Relaxed structures: Ba3MgO

In Ba3MgO, every Ba atom was replaced by Ca or Sr. Each began in the structure of Ba3MgO, and the atoms and the lattice relaxed within its symmetry.

Ba3MgO (Pm-3m), relaxed in LDA (ABINIT):
{"group": "Pm-3m", "cell": {"a": 5.437}, "sites": [["Ba", "3c", 0, 0.5, 0.5], ["Mg", "1a", 0, 0, 0], ["O", "1b", 0.5, 0.5, 0.5]]}

Ba3MgO (Pm-3m), relaxed in AM05 (SIESTA):
{"group": "Pm-3m", "cell": {"a": 5.511}, "sites": [["Ba", "3c", 0, 0.5, 0.5], ["Mg", "1a", 0, 0, 0], ["O", "1b", 0.5, 0.5, 0.5]]}

Ca3MgO (Pm-3m), relaxed in PBEsol (VASP):
{"group": "Pm-3m", "cell": {"a": 4.922}, "sites": [["Ca", "3c", 0, 0.5, 0.5], ["Mg", "1a", 0, 0, 0], ["O", "1b", 0.5, 0.5, 0.5]]}

Ca3MgO (Pm-3m), relaxed in AM05 (SIESTA):
{"group": "Pm-3m", "cell": {"a": 4.931}, "sites": [["Ca", "3c", 0, 0.5, 0.5], ["Mg", "1a", 0, 0, 0], ["O", "1b", 0.5, 0.5, 0.5]]}

Sr3MgO (Pm-3m), relaxed in PBEsol (VASP):
{"group": "Pm-3m", "cell": {"a": 5.246}, "sites": [["Mg", "1a", 0, 0, 0], ["O", "1b", 0.5, 0.5, 0.5], ["Sr", "3c", 0, 0.5, 0.5]]}

Sr3MgO (Pm-3m), relaxed in LDA (ABINIT):
{"group": "Pm-3m", "cell": {"a": 5.154}, "sites": [["Mg", "1a", 0, 0, 0], ["O", "1b", 0.5, 0.5, 0.5], ["Sr", "3c", 0, 0.5, 0.5]]}

Sr3MgO (Pm-3m), relaxed in AM05 (SIESTA):
{"group": "Pm-3m", "cell": {"a": 5.245}, "sites": [["Mg", "1a", 0, 0, 0], ["O", "1b", 0.5, 0.5, 0.5], ["Sr", "3c", 0, 0.5, 0.5]]}

Ca3MgO (Pm-3m), held on the lattice of Ba3MgO, relaxed in PBEsol (VASP):
{"group": "Pm-3m", "cell": {"a": 5.496}, "sites": [["Ca", "3c", 0, 0.5, 0.5], ["Mg", "1a", 0, 0, 0], ["O", "1b", 0.5, 0.5, 0.5]]}

Ca3MgO (Pm-3m), held on the lattice of Ba3MgO, relaxed in LDA (ABINIT):
{"group": "Pm-3m", "cell": {"a": 5.437}, "sites": [["Ca", "3c", 0, 0.5, 0.5], ["Mg", "1a", 0, 0, 0], ["O", "1b", 0.5, 0.5, 0.5]]}

Ca3MgO (Pm-3m), held on the lattice of Ba3MgO, relaxed in AM05 (SIESTA):
{"group": "Pm-3m", "cell": {"a": 5.511}, "sites": [["Ca", "3c", 0, 0.5, 0.5], ["Mg", "1a", 0, 0, 0], ["O", "1b", 0.5, 0.5, 0.5]]}
